Relaxed structures: CaPbTi2O6

Hydrostatic pressure was applied to CaPbTi2O6. The atoms and the lattice relaxed at each pressure.

CaPbTi2O6 (P4/mmm), at 2 GPa, relaxed in PBEsol (GPAW):
{"group": "P4/mmm", "cell": {"a": 5.48, "c": 3.872}, "sites": [["Ca", "1c", 0.5, 0.5, 0], ["O", "2f", 0, 0.5, 0], ["O", "4k", 0.2554, 0.2554, 0.5], ["Pb", "1a", 0, 0, 0], ["Ti", "2e", 0, 0.5, 0.5]]}

CaPbTi2O6 (P4/mmm), at 4 GPa, relaxed in PBEsol (GPAW):
{"group": "P4/mmm", "cell": {"a": 5.462, "c": 3.859}, "sites": [["Ca", "1c", 0.5, 0.5, 0], ["O", "2f", 0, 0.5, 0], ["O", "4k", 0.2555, 0.2555, 0.5], ["Pb", "1a", 0, 0, 0], ["Ti", "2e", 0, 0.5, 0.5]]}

CaPbTi2O6 (P4/mmm), at 8 GPa, relaxed in PBEsol (GPAW):
{"group": "P4/mmm", "cell": {"a": 5.428, "c": 3.835}, "sites": [["Ca", "1c", 0.5, 0.5, 0], ["O", "2f", 0, 0.5, 0], ["O", "4k", 0.2558, 0.2558, 0.5], ["Pb", "1a", 0, 0, 0], ["Ti", "2e", 0, 0.5, 0.5]]}
